Relaxed structures: NbMoSe4

Biaxial strain was applied to a sheet of NbMoSe4 in its plane. Positive strain is tensile. Only the atoms relaxed in the strained cells.

A sheet of NbMoSe4, relaxed in PBE (VASP):
6
Lattice="5.9001 0 0 0 3.4073 0 0 0 16.3754" pbc="T T F"
Se 3.907 0 6.539
Se 1.006 1.704 6.5
Nb 0.03 0 8.187
Mo 2.928 1.704 8.187
Se 3.907 0 9.835
Se 1.006 1.704 9.874

A sheet of NbMoSe4, +0.75% biaxial strain in its plane, relaxed in PBE (VASP):
6
Lattice="5.9441 0 0 0 3.4328 0 0 0 16.3754" pbc="T T F"
Se 3.936 0 6.548
Se 1.014 1.716 6.51
Nb 0.029 0 8.187
Mo 2.95 1.716 8.187
Se 3.936 0 9.826
Se 1.014 1.716 9.864

A sheet of NbMoSe4, +1.5% biaxial strain in its plane, relaxed in PBE (VASP):
6
Lattice="5.9883 0 0 0 3.4583 0 0 0 16.3754" pbc="T T F"
Se 1.023 1.729 6.519
Se 3.964 0 6.557
Nb 0.029 0 8.187
Mo 2.973 1.729 8.187
Se 3.964 0 9.817
Se 1.023 1.729 9.855

A sheet of NbMoSe4, +2.25% biaxial strain in its plane, relaxed in PBE (VASP):
6
Lattice="6.0326 0 0 0 3.4839 0 0 0 16.3754" pbc="T T F"
Se 1.031 1.742 6.529
Se 3.992 0 6.566
Nb 0.028 0 8.187
Mo 2.995 1.742 8.187
Se 3.992 0 9.808
Se 1.031 1.742 9.845
